Crystal record: MgZn2Hg3S5Se (Cm)

This crystal was modelled from MgZn5S5Se (Cm; itself made from ZnS by substitution) by replacing 60% of the Zn by Hg in an ordered pattern.

Structure relaxed by r2SCAN in our DFT code. Also run on that structure: the hybrid HSE06 (VASP). Relaxed separately: PBEsol (our DFT code).

Computing times, on virtual CPUs of a shared Intel Xeon server
Method | k-points | One run
r2SCAN (our DFT code) | 6×3×6 | 3.9 min on 1 CPU
r2SCAN (VASP) | 6×3×6 | not given
PBEsol (our DFT code) | 6×3×6 | 2.4 min on 1 CPU
LAK (VASP) | 6×3×6 | not given
MVS (VASP) | 6×3×6 | not given
B3PW91 (VASP) | 4×2×4 | not given
HSE06 (VASP) | 4×2×4 | not given
One run is the wall time to compute the 12-atom cell from scratch, at fixed geometry with those k-points, plus any analysis of its bands, orbitals and charges, which differs between methods.

Spin-orbit coupling is left out of the properties listed below, though the crystal holds Hg. The formation energy's elemental references include the S8 molecule.

data_MgZn2Hg3S5Se
_symmetry_space_group_name_H-M 'Cm'
_symmetry_Int_Tables_number 8
_cell_length_a 17.928
_cell_length_b 4.033
_cell_length_c 8.071
_cell_angle_alpha 90
_cell_angle_beta 103.24
_cell_angle_gamma 90
loop_
_atom_site_label
_atom_site_fract_x
_atom_site_fract_y
_atom_site_fract_z
Mg1 0.3227 0 0.1723
S1 0.7418 0 0.1232
S2 0.7367 0 0.6174
S3 0.0971 0 0.7944
S4 0.0974 0 0.2996
S5 0.4137 0 0.4493
Hg1 0.0103 0 0.0009
Hg2 0.0046 0 0.498
Hg3 0.3267 0 0.6586
Zn1 0.6673 0 0.3323
Zn2 0.6687 0 0.8357
Se1 0.413 0 0.9683

Band gap (eV): r2SCAN gives 0.81, HSE06 gives 1.38, PBEsol gives 0.38
Formation energy (eV/atom): r2SCAN gives −0.691, PBEsol gives −0.579
Volume per atom (Å³): r2SCAN gives 23.67, PBEsol gives 23.20
Bulk modulus (GPa): PBEsol gives 63

In r2SCAN the gap is direct; the valence edge is mainly Se p and S p; the conduction edge is mainly Hg s and S s.

At 0 K, r2SCAN finds no imaginary vibration at the zone centre. Its r2SCAN energy of mixing from MgZn5S5Se and MgHg5S5Se in the Cm structure is +9 meV/atom.